Relaxed structures: Cd4Hg2SeTe5

Biaxial strain was applied to Cd4Hg2SeTe5 in the (0001) plane. Positive strain is tensile. Indices refer to the conventional cell of the ordered crystal (P3m1). The atoms and the rest of the lattice relaxed, so that the only stress is the imposed one.

Cd4Hg2SeTe5 (P3m1), -2.4% biaxial strain in the (0001) plane, relaxed in PBEsol (VASP):
{"group": "P3m1", "cell": {"a": 4.444, "c": 22.745}, "sites": [["Cd", "1a", 0, 0, 0.0071], ["Cd", "1a", 0, 0, 0.4968], ["Cd", "1b", "1/3", "2/3", 0.6665], ["Cd", "1c", "2/3", "1/3", 0.3274], ["Hg", "1b", "1/3", "2/3", 0.1576], ["Hg", "1c", "2/3", "1/3", 0.8357], ["Se", "1b", "1/3", "2/3", 0.041], ["Te", "1a", 0, 0, 0.374], ["Te", "1a", 0, 0, 0.8831], ["Te", "1b", "1/3", "2/3", 0.5435], ["Te", "1c", "2/3", "1/3", 0.2045], ["Te", "1c", "2/3", "1/3", 0.7129]]}

Cd4Hg2SeTe5 (P3m1), -1.2% biaxial strain in the (0001) plane, relaxed in PBEsol (VASP):
{"group": "P3m1", "cell": {"a": 4.499, "c": 22.512}, "sites": [["Cd", "1a", 0, 0, 0.0078], ["Cd", "1a", 0, 0, 0.4976], ["Cd", "1b", "1/3", "2/3", 0.6672], ["Cd", "1c", "2/3", "1/3", 0.3282], ["Hg", "1b", "1/3", "2/3", 0.1585], ["Hg", "1c", "2/3", "1/3", 0.8366], ["Se", "1b", "1/3", "2/3", 0.0402], ["Te", "1a", 0, 0, 0.3731], ["Te", "1a", 0, 0, 0.8823], ["Te", "1b", "1/3", "2/3", 0.5426], ["Te", "1c", "2/3", "1/3", 0.2037], ["Te", "1c", "2/3", "1/3", 0.7121]]}

Cd4Hg2SeTe5 (P3m1), +1.2% biaxial strain in the (0001) plane, relaxed in PBEsol (VASP):
{"group": "P3m1", "cell": {"a": 4.608, "c": 22.058}, "sites": [["Cd", "1a", 0, 0, 0.0091], ["Cd", "1a", 0, 0, 0.4991], ["Cd", "1b", "1/3", "2/3", 0.6688], ["Cd", "1c", "2/3", "1/3", 0.3296], ["Hg", "1b", "1/3", "2/3", 0.1601], ["Hg", "1c", "2/3", "1/3", 0.8385], ["Se", "1b", "1/3", "2/3", 0.0388], ["Te", "1a", 0, 0, 0.3715], ["Te", "1a", 0, 0, 0.8808], ["Te", "1b", "1/3", "2/3", 0.5411], ["Te", "1c", "2/3", "1/3", 0.2022], ["Te", "1c", "2/3", "1/3", 0.7106]]}

Cd4Hg2SeTe5 (P3m1), +2.4% biaxial strain in the (0001) plane, relaxed in PBEsol (VASP):
{"group": "P3m1", "cell": {"a": 4.663, "c": 21.823}, "sites": [["Cd", "1a", 0, 0, 0.0095], ["Cd", "1a", 0, 0, 0.4998], ["Cd", "1b", "1/3", "2/3", 0.6695], ["Cd", "1c", "2/3", "1/3", 0.3304], ["Hg", "1b", "1/3", "2/3", 0.161], ["Hg", "1c", "2/3", "1/3", 0.8394], ["Se", "1b", "1/3", "2/3", 0.0381], ["Te", "1a", 0, 0, 0.3707], ["Te", "1a", 0, 0, 0.88], ["Te", "1b", "1/3", "2/3", 0.5403], ["Te", "1c", "2/3", "1/3", 0.2014], ["Te", "1c", "2/3", "1/3", 0.7098]]}

Cd4Hg2SeTe5 (P3m1), +2.4% biaxial strain in the (0001) plane, other dimensions held, relaxed in PBEsol (VASP):
{"group": "P3m1", "cell": {"a": 4.663, "c": 22.285}, "sites": [["Cd", "1a", 0, 0, 0.0086], ["Cd", "1a", 0, 0, 0.4991], ["Cd", "1b", "1/3", "2/3", 0.6687], ["Cd", "1c", "2/3", "1/3", 0.3297], ["Hg", "1b", "1/3", "2/3", 0.1604], ["Hg", "1c", "2/3", "1/3", 0.8384], ["Se", "1b", "1/3", "2/3", 0.0393], ["Te", "1a", 0, 0, 0.3715], ["Te", "1a", 0, 0, 0.8805], ["Te", "1b", "1/3", "2/3", 0.541], ["Te", "1c", "2/3", "1/3", 0.2023], ["Te", "1c", "2/3", "1/3", 0.7105]]}
